Relaxed structures: MgZn2In2O6

Biaxial strain was applied to MgZn2In2O6 in the (11-20) plane. Positive strain is tensile. Indices refer to the conventional cell of the ordered crystal (R3m). The atoms and the rest of the lattice relaxed, so that the only stress is the imposed one.

MgZn2In2O6 (R3m), relaxed in r2SCAN:
{"group": "R3m", "cell": {"a": 3.416, "c": 41.545}, "sites": [["In", "3a", 0, 0, 0.0008], ["In", "3a", 0, 0, 0.863], ["Mg", "3a", 0, 0, 0.7393], ["O", "3a", 0, 0, 0.0839], ["O", "3a", 0, 0, 0.194], ["O", "3a", 0, 0, 0.3089], ["O", "3a", 0, 0, 0.6918], ["O", "3a", 0, 0, 0.8098], ["O", "3a", 0, 0, 0.915], ["Zn", "3a", 0, 0, 0.1311], ["Zn", "3a", 0, 0, 0.2625]]}

MgZn2In2O6 (R3m), relaxed in PBEsol:
{"group": "R3m", "cell": {"a": 3.418, "c": 41.467}, "sites": [["In", "3a", 0, 0, 0.137], ["In", "3a", 0, 0, 0.9991], ["Mg", "3a", 0, 0, 0.2604], ["O", "3a", 0, 0, 0.0849], ["O", "3a", 0, 0, 0.1903], ["O", "3a", 0, 0, 0.3082], ["O", "3a", 0, 0, 0.6911], ["O", "3a", 0, 0, 0.8065], ["O", "3a", 0, 0, 0.9161], ["Zn", "3a", 0, 0, 0.7375], ["Zn", "3a", 0, 0, 0.8688]]}

MgZn2In2O6 (R3m), -2% biaxial strain in the (11-20) plane, relaxed in r2SCAN:
{"group": "Cm", "cell": {"a": 5.798, "b": 3.492, "c": 13.708, "beta": 98.1}, "sites": [["In", "2a", 0.1397, 0, 0.4118], ["In", "2a", 0.4981, 0.5, 0.9959], ["Mg", "2a", 0.2594, 0, 0.7799], ["O", "2a", 0.0927, 0, 0.2546], ["O", "2a", 0.1902, 0.5, 0.0724], ["O", "2a", 0.1948, 0, 0.573], ["O", "2a", 0.301, 0.5, 0.4202], ["O", "2a", 0.3086, 0, 0.924], ["O", "2a", 0.41, 0.5, 0.7493], ["Zn", "2a", 0.2399, 0.5, 0.2128], ["Zn", "2a", 0.3656, 0.5, 0.606]]}

MgZn2In2O6 (R3m), -2% biaxial strain in the (11-20) plane, relaxed in PBEsol:
{"group": "Cm", "cell": {"a": 5.802, "b": 3.495, "c": 13.683, "beta": 98.13}, "sites": [["In", "2a", 0.1396, 0, 0.4117], ["In", "2a", 0.4978, 0.5, 0.9957], ["Mg", "2a", 0.259, 0, 0.7789], ["O", "2a", 0.093, 0, 0.2544], ["O", "2a", 0.1898, 0.5, 0.0723], ["O", "2a", 0.195, 0, 0.5735], ["O", "2a", 0.3015, 0.5, 0.4218], ["O", "2a", 0.3086, 0, 0.9239], ["O", "2a", 0.4097, 0.5, 0.7492], ["Zn", "2a", 0.2405, 0.5, 0.2128], ["Zn", "2a", 0.3655, 0.5, 0.6056]]}

MgZn2In2O6 (R3m), -1% biaxial strain in the (11-20) plane, relaxed in r2SCAN:
{"group": "Cm", "cell": {"a": 5.857, "b": 3.453, "c": 13.848, "beta": 98.1}, "sites": [["In", "2a", 0.1383, 0, 0.4114], ["In", "2a", 0.4987, 0.5, 0.9967], ["Mg", "2a", 0.2601, 0, 0.7811], ["O", "2a", 0.0886, 0, 0.2548], ["O", "2a", 0.1907, 0.5, 0.0729], ["O", "2a", 0.1924, 0, 0.5718], ["O", "2a", 0.3036, 0.5, 0.419], ["O", "2a", 0.3083, 0, 0.9244], ["O", "2a", 0.4132, 0.5, 0.7489], ["Zn", "2a", 0.2386, 0.5, 0.2126], ["Zn", "2a", 0.3673, 0.5, 0.6064]]}

MgZn2In2O6 (R3m), -1% biaxial strain in the (11-20) plane, relaxed in PBEsol:
{"group": "Cm", "cell": {"a": 5.861, "b": 3.455, "c": 13.823, "beta": 98.13}, "sites": [["In", "2a", 0.1383, 0, 0.4113], ["In", "2a", 0.4985, 0.5, 0.9966], ["Mg", "2a", 0.2597, 0, 0.7801], ["O", "2a", 0.0887, 0, 0.2546], ["O", "2a", 0.1906, 0.5, 0.0729], ["O", "2a", 0.1926, 0, 0.5722], ["O", "2a", 0.3041, 0.5, 0.4206], ["O", "2a", 0.3083, 0, 0.9243], ["O", "2a", 0.413, 0.5, 0.7487], ["Zn", "2a", 0.2389, 0.5, 0.2127], ["Zn", "2a", 0.3673, 0.5, 0.606]]}

MgZn2In2O6 (R3m), +1% biaxial strain in the (11-20) plane, relaxed in r2SCAN:
{"group": "Cm", "cell": {"a": 5.975, "b": 3.381, "c": 14.128, "beta": 98.1}, "sites": [["In", "2a", 0.0005, 0, 0.0019], ["In", "2a", 0.3642, 0.5, 0.5891], ["Mg", "2a", 0.2386, 0.5, 0.217], ["O", "2a", 0.0812, 0, 0.2521], ["O", "2a", 0.1916, 0.5, 0.075], ["O", "2a", 0.1919, 0, 0.5832], ["O", "2a", 0.3087, 0, 0.9263], ["O", "2a", 0.3118, 0.5, 0.4303], ["O", "2a", 0.4182, 0.5, 0.7448], ["Zn", "2a", 0.1298, 0, 0.393], ["Zn", "2a", 0.2635, 0, 0.7875]]}

MgZn2In2O6 (R3m), +1% biaxial strain in the (11-20) plane, relaxed in PBEsol:
{"group": "Cm", "cell": {"a": 5.98, "b": 3.383, "c": 14.102, "beta": 98.13}, "sites": [["In", "2a", 0.0004, 0, 0.0019], ["In", "2a", 0.3642, 0.5, 0.5892], ["Mg", "2a", 0.2389, 0.5, 0.2179], ["O", "2a", 0.0812, 0, 0.2523], ["O", "2a", 0.1914, 0, 0.5818], ["O", "2a", 0.1916, 0.5, 0.075], ["O", "2a", 0.3086, 0, 0.9262], ["O", "2a", 0.3117, 0.5, 0.43], ["O", "2a", 0.4184, 0.5, 0.7449], ["Zn", "2a", 0.13, 0, 0.3935], ["Zn", "2a", 0.2637, 0, 0.7875]]}

MgZn2In2O6 (R3m), +2% biaxial strain in the (11-20) plane, relaxed in r2SCAN:
{"group": "Cm", "cell": {"a": 6.035, "b": 3.349, "c": 14.268, "beta": 98.1}, "sites": [["In", "2a", 0.0002, 0, 0.0013], ["In", "2a", 0.3654, 0.5, 0.5893], ["Mg", "2a", 0.2378, 0.5, 0.2162], ["O", "2a", 0.0788, 0, 0.2525], ["O", "2a", 0.19, 0, 0.5841], ["O", "2a", 0.1912, 0.5, 0.0748], ["O", "2a", 0.3089, 0, 0.9259], ["O", "2a", 0.3136, 0.5, 0.4312], ["O", "2a", 0.4211, 0.5, 0.7445], ["Zn", "2a", 0.1286, 0, 0.3928], ["Zn", "2a", 0.2646, 0, 0.7876]]}

MgZn2In2O6 (R3m), +2% biaxial strain in the (11-20) plane, relaxed in PBEsol:
{"group": "Cm", "cell": {"a": 6.039, "b": 3.351, "c": 14.242, "beta": 98.13}, "sites": [["In", "2a", 0.0001, 0, 0.0013], ["In", "2a", 0.3653, 0.5, 0.5894], ["Mg", "2a", 0.2381, 0.5, 0.2171], ["O", "2a", 0.0787, 0, 0.2528], ["O", "2a", 0.1895, 0, 0.5829], ["O", "2a", 0.1913, 0.5, 0.0748], ["O", "2a", 0.3085, 0, 0.9257], ["O", "2a", 0.3135, 0.5, 0.4309], ["O", "2a", 0.4213, 0.5, 0.7446], ["Zn", "2a", 0.1288, 0, 0.3932], ["Zn", "2a", 0.2649, 0, 0.7875]]}

MgZn2In2O6 (R3m), +2% biaxial strain in the (11-20) plane, other dimensions held, relaxed in r2SCAN:
{"group": "Cm", "cell": {"a": 6.035, "b": 3.416, "c": 14.268, "beta": 98.1}, "sites": [["In", "2a", 0.0002, 0, 0.001], ["In", "2a", 0.3642, 0.5, 0.5892], ["Mg", "2a", 0.2381, 0.5, 0.2162], ["O", "2a", 0.0814, 0, 0.2525], ["O", "2a", 0.1909, 0.5, 0.0742], ["O", "2a", 0.1924, 0, 0.5845], ["O", "2a", 0.3091, 0, 0.9261], ["O", "2a", 0.3119, 0.5, 0.4311], ["O", "2a", 0.418, 0.5, 0.7446], ["Zn", "2a", 0.13, 0, 0.3931], ["Zn", "2a", 0.2638, 0, 0.7874]]}

MgZn2In2O6 (R3m), +2% biaxial strain in the (11-20) plane, other dimensions held, relaxed in PBEsol:
{"group": "Cm", "cell": {"a": 6.039, "b": 3.418, "c": 14.242, "beta": 98.13}, "sites": [["In", "2a", 0.0002, 0, 0.001], ["In", "2a", 0.3641, 0.5, 0.5892], ["Mg", "2a", 0.2384, 0.5, 0.2171], ["O", "2a", 0.0814, 0, 0.2528], ["O", "2a", 0.1909, 0.5, 0.0741], ["O", "2a", 0.1921, 0, 0.5835], ["O", "2a", 0.3089, 0, 0.926], ["O", "2a", 0.3118, 0.5, 0.4308], ["O", "2a", 0.4182, 0.5, 0.7448], ["Zn", "2a", 0.1302, 0, 0.3935], ["Zn", "2a", 0.264, 0, 0.7873]]}
